Crystal record: LiEuIr (Pnma)

The starting structure is that of TmPdZn (Pnma), with Tm replaced by Eu, Pd replaced by Li, and Zn replaced by Ir.

Method
VASP relaxed the atoms and the lattice in PBE+U, with PBE PAW potentials (Li_sv, Eu, Ir), a 520 eV cutoff, Gaussian smearing of 0.1 eV, U = 6 eV on Eu f and 4×7×3 k-points along the computed cell's own vectors. The spins are collinear and spin–orbit coupling is left out, so no moment has an orbital part. An atom's moment is the part within a sphere round it, so the atoms' moments needn't add up to the cell's. In a test, a search of spin orders like the one below ended with antiparallel spins for three in four known antiferromagnets, and with parallel ones for seven in eight ferromagnets.

Computing times, on virtual CPUs of a shared Intel Xeon server
Method | k-points | Work | Runs | Total CPU time
PBE+U (VASP) | 4×7×3 | 1 cell of 12 atoms, relaxed | 8 | 29 h
A total includes any relaxation, mostly from another method's geometry, and further runs for band edges, spin states, other properties or references, whose cells and meshes can differ.

The atoms moved far, or the cell changed much in shape, as it relaxed. So its bonds may not be those of the starting structure. The PBE+U formation energy is against the pure elements, each relaxed by the same method, and has no fitted corrections. In a test on known compounds, such values lay typically 0.05 eV per atom from measured enthalpies, and over 0.18 in one case of ten. It doesn't show whether the crystal is stable against other compounds.

Structure
The crystal is orthorhombic, Pnma (No. 62), with a = 7.220 Å, b = 4.172 Å, c = 8.190 Å. These and the sites are of the conventional cell, and the computed one has 12 atoms.

Element | Site | Position | Spin moment in PBE+U (μB)
Li | 4c | 0.1384, 3/4, 0.0604 | 0.01
Eu | 4c | 0.4770, 1/4, 0.1848 | 6.70
Ir | 4c | 0.2296, 1/4, 0.8802 | −0.23

Results
Property | Method and value
Net spin moment of the 12-atom cell | PBE+U gives 27.77 μB
Formation energy | PBE+U gives −0.091 eV/atom
Volume | PBE+U gives 20.56 Å³ per atom

In PBE+U the state given has parallel spins, and no gap or one of under 0.1 eV. Its spins started with sizes of 7 μB on Eu. The crystal was first relaxed from a start with parallel spins, and two other patterns of signs were then tried at that geometry. The first state is the one given. The nearest other had antiparallel spins that cancel, and lay 14 meV per atom of Eu above it. An order that wasn't tried may lie lower. The relaxation kept the symmetry of the atoms and their starting spins. Any distortions of under 0.02 Å were then averaged out.